Crystal record: V2Fe5Pt (C222)

This crystal was derived from VPt3 (I4/mmm) by replacing 83.3% of the Pt by Fe in an ordered pattern.

How was it computed?
PBEsol: plane-wave DFT (VASP), gave the structure
MACE-MPA-0: machine-learned potential, relaxed for itself

Computing times, on virtual CPUs of a shared Intel Xeon server
Method | k-points | One run
PBEsol (VASP) | 9×9×7 | not given
SCAN+rVV10 (VASP) | 9×9×7 | not given
r2SCAN (GPAW) | 9×9×7 | 8.6 min on 8 CPUs
MACE-MPA-0 | n/a | under 1 s on 1 CPU
PBEsol+DMFT (w2dynamics) | 8×8×8 | not given
One run is the wall time to compute the 8-atom cell from scratch, at fixed geometry with those k-points, plus any analysis of its bands, orbitals and charges, which differs between methods. DMFT's k-points and times are for primitive cells, which can have fewer atoms, and one run covers its bands and all the iterations of its loop.

A machine-learned potential finds that this structure, once disturbed, distorts and gains at least 23 meV per atom. Bulk V2Fe5Pt was computed with parallel spins. At its relaxed geometry under PBEsol, one antiparallel start ends about 20 meV per magnetic atom higher, and no other order was tried. A review of the runs doubts the formation energy from r2SCAN (GPAW), as the result may owe much to the strain of another method's geometry.

Where are the atoms?
The crystal is orthorhombic (C222). Its primitive cell in POSCAR format:
V2Fe5Pt
1.0
-1.7885 1.7885 3.671
1.7885 -1.7885 3.671
3.5943 3.5943 0
V Fe Pt
2 5 1
Direct
0 0 0.0091
0.5 0.5 0.4909
0.5 0.5 0.0062
0 0 0.4938
0.5 0 0.25
0 0.5 0.75
0 0.5 0.25
0.5 0 0.75

What does the calculation predict?
Property | Method and value
Formation energy (eV/atom) | MACE-MPA-0 gives −0.110
Volume per atom (Å³) | MACE-MPA-0 gives 12.50

Dynamical mean-field theory (PBEsol+DMFT in w2dynamics; U = 6.6 eV and J = 0.82 eV on Fe d; U = 4.9 eV and J = 0.64 eV on V d) describes the paramagnet at 600 K. Such results depend on U and J. The paramagnet is a metal whose quasiparticles are damped, so its mass enhancement is rough. It has a mass enhancement of 2.1 and unscreened d moments of up to 1.0 μB.

What is known of its stability?
At 0 K, MACE-MPA-0 finds almost no stiffness against one strain.